Relaxed structures: Li

In pure Li, a fraction x of the Li atoms was replaced by Mg. Every composition used one cell of 8 atoms, and the atoms and the lattice relaxed.

Li7Mg (Im-3m), relaxed in PBE (Quantum ESPRESSO):
{"group": "Im-3m", "cell": {"a": 6.865}, "sites": [["Li", "6b", 0, 0, 0.5], ["Li", "8c", 0.25, 0.25, 0.25], ["Mg", "2a", 0, 0, 0]]}

Li3Mg5 (Im-3m), relaxed in PBE (Quantum ESPRESSO):
{"group": "Im-3m", "cell": {"a": 6.952}, "sites": [["Li", "6b", 0, 0, 0.5], ["Mg", "2a", 0, 0, 0], ["Mg", "8c", 0.25, 0.25, 0.25]]}

Li3Mg5 (Im-3m), relaxed in r2SCAN+D3(BJ) (GPAW):
{"group": "Im-3m", "cell": {"a": 6.875}, "sites": [["Li", "6b", 0, 0, 0.5], ["Mg", "2a", 0, 0, 0], ["Mg", "8c", 0.25, 0.25, 0.25]]}

LiMg7 (Im-3m), relaxed in PBE (Quantum ESPRESSO):
{"group": "Im-3m", "cell": {"a": 7.097}, "sites": [["Li", "2a", 0, 0, 0], ["Mg", "6b", 0, 0, 0.5], ["Mg", "8c", 0.25, 0.25, 0.25]]}
